Relaxed structures: HfPtS4

A uniaxial stress strained HfPtS4 along [001]. Positive strain is tensile. Indices refer to the conventional cell of the ordered crystal (P2/m). On the hexagonal axes of the simpler crystal in which Hf and Pt aren't told apart, [001] is of the type <10-10>. The atoms and the rest of the lattice relaxed, so that the only stress is the imposed one.

HfPtS4 (P2/m), -1.5% uniaxial strain along [001], relaxed in PBE+D3(BJ) (VASP):
{"group": "P2/m", "cell": {"a": 5.66, "b": 3.598, "c": 5.775, "beta": 92.78}, "sites": [["Hf", "1a", 0, 0, 0], ["Pt", "1f", 0, 0.5, 0.5], ["S", "2m", 0.2481, 0, 0.6497], ["S", "2n", 0.2653, 0.5, 0.1802]]}

HfPtS4 (P2/m), -3% uniaxial strain along [001], relaxed in PBE+D3(BJ) (VASP):
{"group": "P2/m", "cell": {"a": 5.685, "b": 3.607, "c": 5.685, "beta": 93.51}, "sites": [["Hf", "1a", 0, 0, 0], ["Pt", "1f", 0, 0.5, 0.5], ["S", "2m", 0.2492, 0, 0.6505], ["S", "2n", 0.2664, 0.5, 0.1809]]}

HfPtS4 (P2/m), -4.5% uniaxial strain along [001], relaxed in PBE+D3(BJ) (VASP):
{"group": "P2/m", "cell": {"a": 5.598, "b": 3.618, "c": 5.707, "beta": 94.32}, "sites": [["Hf", "1a", 0, 0, 0], ["Pt", "1e", 0.5, 0.5, 0], ["S", "2m", 0.3483, 0, 0.7496], ["S", "2n", 0.182, 0.5, 0.2676]]}

HfPtS4 (P2/m), -4.5% uniaxial strain along [001], other dimensions held, relaxed in PBE+D3(BJ) (VASP):
{"group": "P2/m", "cell": {"a": 5.599, "b": 3.59, "c": 5.633, "beta": 92.18}, "sites": [["Hf", "1a", 0, 0, 0], ["Pt", "1e", 0.5, 0.5, 0], ["S", "2m", 0.3559, 0, 0.7469], ["S", "2n", 0.1728, 0.5, 0.2718]]}
